Relaxed structures: Y2HfN3

In Y2HfN3, one Hf atom in 4 was replaced by Zr, Sn or Ta. All runs used one cell of 24 atoms, in which the atoms and the lattice relaxed.

Y2HfN3 (P-3m1), relaxed in r2SCAN+SOC:
{"group": "P-3m1", "cell": {"a": 3.346, "c": 8.299}, "sites": [["Hf", "1a", 0, 0, 0], ["N", "1b", 0, 0, 0.5], ["N", "2d", "1/3", "2/3", 0.8531], ["Y", "2d", "1/3", "2/3", 0.3305]]}

Y2HfN3 (P-3m1), relaxed in HSE06:
{"group": "P-3m1", "cell": {"a": 3.339, "c": 8.276}, "sites": [["Hf", "1a", 0, 0, 0], ["N", "1b", 0, 0, 0.5], ["N", "2d", "1/3", "2/3", 0.8522], ["Y", "2d", "1/3", "2/3", 0.3307]]}

Y2HfN3 (P-3m1), relaxed in HISS:
{"group": "P-3m1", "cell": {"a": 3.334, "c": 8.264}, "sites": [["Hf", "1a", 0, 0, 0], ["N", "1b", 0, 0, 0.5], ["N", "2d", "1/3", "2/3", 0.8525], ["Y", "2d", "1/3", "2/3", 0.3308]]}

Zr substituting for Hf in Y2HfN3 (P-3m1), 1 in 4, relaxed in r2SCAN:
{"group": "P-3m1", "cell": {"a": 6.704, "c": 8.304}, "sites": [["Hf", "3e", 0, 0.5, 0], ["N", "1b", 0, 0, 0.5], ["N", "2d", "1/3", "2/3", 0.8529], ["N", "3f", 0, 0.5, 0.5], ["N", "6i", 0.1685, 0.3369, 0.1484], ["Y", "2d", "1/3", "2/3", 0.3306], ["Y", "6i", 0.1666, 0.3331, 0.6696], ["Zr", "1a", 0, 0, 0]]}

Zr substituting for Hf in Y2HfN3 (P-3m1), 1 in 4, relaxed in PBEsol:
{"group": "P-3m1", "cell": {"a": 6.656, "c": 8.243}, "sites": [["Hf", "3e", 0, 0.5, 0], ["N", "1b", 0, 0, 0.5], ["N", "2d", "1/3", "2/3", 0.8523], ["N", "3f", 0, 0.5, 0.5], ["N", "6i", 0.1682, 0.3363, 0.1488], ["Y", "2d", "1/3", "2/3", 0.3306], ["Y", "6i", 0.1666, 0.3332, 0.6696], ["Zr", "1a", 0, 0, 0]]}

Zr substituting for Hf in Y2HfN3 (P-3m1), 1 in 4, relaxed in r2SCAN+SOC:
{"group": "P-3m1", "cell": {"a": 6.703, "c": 8.302}, "sites": [["Hf", "3e", 0, 0.5, 0], ["N", "1b", 0, 0, 0.5], ["N", "2d", "1/3", "2/3", 0.853], ["N", "3f", 0, 0.5, 0.5], ["N", "6i", 0.1685, 0.337, 0.1483], ["Y", "2d", "1/3", "2/3", 0.3305], ["Y", "6i", 0.1666, 0.3331, 0.6696], ["Zr", "1a", 0, 0, 0]]}

Zr substituting for Hf in Y2HfN3 (P-3m1), 1 in 4, relaxed in HSE06:
{"group": "P-3m1", "cell": {"a": 6.686, "c": 8.279}, "sites": [["Hf", "3e", 0, 0.5, 0], ["N", "1b", 0, 0, 0.5], ["N", "2d", "1/3", "2/3", 0.8522], ["N", "3f", 0, 0.5, 0.5], ["N", "6i", 0.168, 0.3361, 0.1489], ["Y", "2d", "1/3", "2/3", 0.3307], ["Y", "6i", 0.1665, 0.3331, 0.6694], ["Zr", "1a", 0, 0, 0]]}

Zr substituting for Hf in Y2HfN3 (P-3m1), 1 in 4, relaxed in HISS:
{"group": "P-3m1", "cell": {"a": 6.675, "c": 8.267}, "sites": [["Hf", "3e", 0, 0.5, 0], ["N", "1b", 0, 0, 0.5], ["N", "2d", "1/3", "2/3", 0.8524], ["N", "3f", 0, 0.5, 0.5], ["N", "6i", 0.1681, 0.3361, 0.1486], ["Y", "2d", "1/3", "2/3", 0.3307], ["Y", "6i", 0.1665, 0.3331, 0.6694], ["Zr", "1a", 0, 0, 0]]}

Sn substituting for Hf in Y2HfN3 (P-3m1), 1 in 4, relaxed in r2SCAN:
{"group": "P-3m1", "cell": {"a": 6.758, "c": 8.273}, "sites": [["Hf", "3e", 0, 0.5, 0], ["N", "1b", 0, 0, 0.5], ["N", "2d", "1/3", "2/3", 0.852], ["N", "3f", 0, 0.5, 0.5], ["N", "6i", 0.1731, 0.3463, 0.1479], ["Sn", "1a", 0, 0, 0], ["Y", "2d", "1/3", "2/3", 0.3344], ["Y", "6i", 0.1666, 0.3332, 0.67]]}

Sn substituting for Hf in Y2HfN3 (P-3m1), 1 in 4, relaxed in PBEsol:
{"group": "P-3m1", "cell": {"a": 6.703, "c": 8.218}, "sites": [["Hf", "3e", 0, 0.5, 0], ["N", "1b", 0, 0, 0.5], ["N", "2d", "1/3", "2/3", 0.8518], ["N", "3f", 0, 0.5, 0.5], ["N", "6i", 0.1722, 0.3443, 0.1484], ["Sn", "1a", 0, 0, 0], ["Y", "2d", "1/3", "2/3", 0.3345], ["Y", "6i", 0.1667, 0.3334, 0.6698]]}

Sn substituting for Hf in Y2HfN3 (P-3m1), 1 in 4, relaxed in r2SCAN+SOC:
{"group": "P-3m1", "cell": {"a": 6.757, "c": 8.272}, "sites": [["Hf", "3e", 0, 0.5, 0], ["N", "1b", 0, 0, 0.5], ["N", "2d", "1/3", "2/3", 0.8521], ["N", "3f", 0, 0.5, 0.5], ["N", "6i", 0.1732, 0.3463, 0.1478], ["Sn", "1a", 0, 0, 0], ["Y", "2d", "1/3", "2/3", 0.3344], ["Y", "6i", 0.1666, 0.3332, 0.67]]}

Sn substituting for Hf in Y2HfN3 (P-3m1), 1 in 4, relaxed in HSE06:
{"group": "P-3m1", "cell": {"a": 6.716, "c": 8.259}, "sites": [["Hf", "3e", 0, 0.5, 0], ["N", "1b", 0, 0, 0.5], ["N", "2d", "1/3", "2/3", 0.8521], ["N", "3f", 0, 0.5, 0.5], ["N", "6i", 0.17, 0.3399, 0.147], ["Sn", "1a", 0, 0, 0], ["Y", "2d", "1/3", "2/3", 0.335], ["Y", "6i", 0.1667, 0.3334, 0.6691]]}

Sn substituting for Hf in Y2HfN3 (P-3m1), 1 in 4, relaxed in HISS:
{"group": "P-3m1", "cell": {"a": 6.694, "c": 8.251}, "sites": [["Hf", "3e", 0, 0.5, 0], ["N", "1b", 0, 0, 0.5], ["N", "2d", "1/3", "2/3", 0.8525], ["N", "3f", 0, 0.5, 0.5], ["N", "6i", 0.1684, 0.3369, 0.1459], ["Sn", "1a", 0, 0, 0], ["Y", "2d", "1/3", "2/3", 0.3349], ["Y", "6i", 0.1668, 0.3336, 0.6691]]}

Ta substituting for Hf in Y2HfN3 (P-3m1), 1 in 4, relaxed in r2SCAN:
{"group": "P-3m1", "cell": {"a": 6.67, "c": 8.272}, "sites": [["Hf", "3e", 0, 0.5, 0], ["N", "1b", 0, 0, 0.5], ["N", "2d", "1/3", "2/3", 0.8533], ["N", "3f", 0, 0.5, 0.5], ["N", "6i", 0.1648, 0.3296, 0.1457], ["Ta", "1a", 0, 0, 0], ["Y", "2d", "1/3", "2/3", 0.3291], ["Y", "6i", 0.1659, 0.3319, 0.6707]]}

Ta substituting for Hf in Y2HfN3 (P-3m1), 1 in 4, relaxed in PBEsol:
{"group": "P-3m1", "cell": {"a": 6.621, "c": 8.218}, "sites": [["Hf", "3e", 0, 0.5, 0], ["N", "1b", 0, 0, 0.5], ["N", "2d", "1/3", "2/3", 0.8528], ["N", "3f", 0, 0.5, 0.5], ["N", "6i", 0.1641, 0.3282, 0.146], ["Ta", "1a", 0, 0, 0], ["Y", "2d", "1/3", "2/3", 0.3289], ["Y", "6i", 0.1662, 0.3323, 0.6704]]}

Ta substituting for Hf in Y2HfN3 (P-3m1), 1 in 4, relaxed in r2SCAN+SOC:
{"group": "P-3m1", "cell": {"a": 6.668, "c": 8.273}, "sites": [["Hf", "3e", 0, 0.5, 0], ["N", "1b", 0, 0, 0.5], ["N", "2d", "1/3", "2/3", 0.8535], ["N", "3f", 0, 0.5, 0.5], ["N", "6i", 0.1648, 0.3296, 0.1456], ["Ta", "1a", 0, 0, 0], ["Y", "2d", "1/3", "2/3", 0.3291], ["Y", "6i", 0.166, 0.3319, 0.6707]]}

Ta substituting for Hf in Y2HfN3 (P-3m1), 1 in 4, relaxed in HSE06:
{"group": "P-3m1", "cell": {"a": 6.653, "c": 8.246}, "sites": [["Hf", "3e", 0, 0.5, 0], ["N", "1b", 0, 0, 0.5], ["N", "2d", "1/3", "2/3", 0.8526], ["N", "3f", 0, 0.5, 0.5], ["N", "6i", 0.1647, 0.3293, 0.1466], ["Ta", "1a", 0, 0, 0], ["Y", "2d", "1/3", "2/3", 0.329], ["Y", "6i", 0.1659, 0.3317, 0.6706]]}

Ta substituting for Hf in Y2HfN3 (P-3m1), 1 in 4, relaxed in HISS:
{"group": "P-3m1", "cell": {"a": 6.641, "c": 8.233}, "sites": [["Hf", "3e", 0, 0.5, 0], ["N", "1b", 0, 0, 0.5], ["N", "2d", "1/3", "2/3", 0.8528], ["N", "3f", 0, 0.5, 0.5], ["N", "6i", 0.1649, 0.3298, 0.1464], ["Ta", "1a", 0, 0, 0], ["Y", "2d", "1/3", "2/3", 0.329], ["Y", "6i", 0.1657, 0.3315, 0.6708]]}
